Trigonal Co3Ni2Cu from first principles

The starting structure is that of Ni (Fm-3m), with 1/2 of the Ni replaced by Co and 1/6 of the Ni replaced by Cu in one ordered arrangement.

Structure relaxed by PBE in the program Quantum ESPRESSO. Also run on that structure: LAK (VASP). Relaxed separately: the machine-learned potential PET-OMat-S.

Computing times, on virtual CPUs of a shared server
Method | k-points | One run
PBE (Quantum ESPRESSO) | 17×17×3 | 4.2 min on 8 CPUs
LAK (VASP) | 17×17×3 | not given
PET-OMat-S | n/a | under 1 s on 1 CPU
One run is the wall time to compute the 6-atom cell from scratch, at fixed geometry with those k-points, plus any analysis of its bands, orbitals and charges, which differs between methods.

The density of states is a broadened average over interpolated bands, and can be 20% or more from the value at the Fermi level itself. Bulk Co3Ni2Cu was computed with parallel spins. At its relaxed geometry under PBE, the lower of two antiparallel starts ends within 15 meV per magnetic atom, so the true order is left open. The k-mesh alone can make changes of about 3% in the density of states, so its trend here is hardly resolved.

Property | Method and value
Formation energy (eV/atom) | PBE gives 0.014, PET-OMat-S gives 0.014
Bulk modulus (GPa) | PET-OMat-S gives 176
Density of states within 0.4 eV of E_F (states/eV per atom) | PBE gives 1.08, LAK gives 0.82

At 0 K, local-orbital WC in the program SIESTA finds no imaginary vibration at the zone centre.

Trigonal, P-3m1 (No. 164), with a = 2.494 Å, c = 12.281 Å
Co 2d (2/3, 1/3, 0.3354), 1b (0, 0, 1/2)
Ni 2d (1/3, 2/3, 0.1709)
Cu 1a (0, 0, 0)